Computed properties of Sc3BiO7 (Cmcm)

Sc3BiO7 was derived from Y3BiO7 (Cmcm) by replacing Y by Sc.

VASP relaxed the cell in r2SCAN, with PBE PAW potentials (O, Sc_sv, Bi_d), a 520 eV cutoff, Gaussian smearing of 0.1 eV. That geometry also served for the hybrid HSE06 (VASP). A copy was also relaxed with PBEsol (VASP) and the machine-learned potential SevenNet-0.

Computing times, on virtual CPUs of a shared Intel Xeon server
Method | k-points | One run
r2SCAN (VASP) | 5×5×4 | 3.5 min on 8 CPUs
PBEsol (VASP) | 5×5×4 | 2.8 min on 6 CPUs
mBEEF (VASP) | 5×5×4 | 5.1 min on 6 CPUs
HSE06 (VASP) | 3×3×2 | 20 min on 16 CPUs
SevenNet-0 | n/a | under 1 s on 1 CPU
One run is the wall time to compute the 22-atom cell from scratch, at fixed geometry with those k-points, plus any analysis of its bands, orbitals and charges, which differs between methods. Semilocal runs correct the energies, forces and stresses of HSE06 (VASP) for a coarse k-mesh, and a single run's time leaves them out.

A machine-learned potential finds that this structure, once disturbed, distorts and gains at least 11 meV per atom. Spin-orbit coupling is left out of the properties listed below, though the crystal holds Bi. The HSE06 k-mesh is coarse, which can put its gap about 0.05 eV off.

The crystal is orthorhombic, Cmcm (No. 63), with a = 7.207 Å, b = 10.178 Å, c = 7.259 Å. Its sites are O 4c (0, 0.1389, 3/4), 4c (0, 0.5980, 1/4), 4c (0, 0.1332, 1/4), 16h (0.217, 0.3714, 0.035); Sc 4a (0, 0, 0), 8g (0.268, 0.2389, 1/4); Bi 4b (0, 1/2, 0). Bi has 6 O at 2.05 to 2.07 Å.

Property | r2SCAN | HSE06 | PBEsol | SevenNet-0
Band gap (eV) | 2.03 | 3.01 | 1.49 | n/a
Formation energy (eV/atom) | −2.838 | n/a | −2.671 | −2.587
Volume per atom (Å³) | 12.10 | n/a | 11.95 | 12.47
Bulk modulus (GPa) | n/a | n/a | n/a | 153
Harmonic-mean electron mass (m_e) | 0.753 | n/a | 0.670 | n/a
Harmonic-mean hole mass (m_e) | 1.39 | n/a | 1.35 | n/a

In r2SCAN the gap is indirect; the valence edge is mainly O p; the conduction edge is mainly O p and Bi s.

At 0 K, SevenNet-0 finds it unstable, with imaginary vibration at the zone centre (down to 129i cm⁻¹).